CdSnGe2Te2 (R3m)

The starting structure is that of GaGeTe (R-3m), with Ga replaced by equal parts of Cd and Sn in one ordered arrangement.

How was it computed?
VASP relaxed the cell in PBE+D3(BJ), with PBE PAW potentials (Ge_d, Cd, Sn_d, Te), a 500 eV cutoff, Gaussian smearing of 0.1 eV.

Computing times, on virtual CPUs of a shared server
Method | k-points | One run
PBE+D3(BJ) (VASP) | 10×10×10 | 3.7 min on 2 CPUs
One run is the wall time to compute the 6-atom cell from scratch, at fixed geometry with those k-points, plus any analysis of its bands, orbitals and charges, which differs between methods.

The density of states is a broadened average over interpolated bands, and can be 20% or more from the value at the Fermi level itself.

What does the calculation predict?
Property | PBE+D3(BJ)
Formation energy (eV/atom) | −0.002
Volume per atom (Å³) | 30.11
Density of states at E_F (states/eV per atom) | 0.24

It has no band gap in PBE+D3(BJ).

Where are the atoms?
data_CdSnGe2Te2
_symmetry_space_group_name_H-M 'R3m'
_symmetry_Int_Tables_number 160
_cell_length_a 4.191
_cell_length_b 4.191
_cell_length_c 35.628
_cell_angle_alpha 90
_cell_angle_beta 90
_cell_angle_gamma 120
loop_
_atom_site_label
_atom_site_fract_x
_atom_site_fract_y
_atom_site_fract_z
Ge1 0 0 0.679
Ge2 0 0 0.3246
Cd1 0 0 0.753
Sn1 0 0 0.2482
Te1 0 0 0.8693
Te2 0 0 0.1259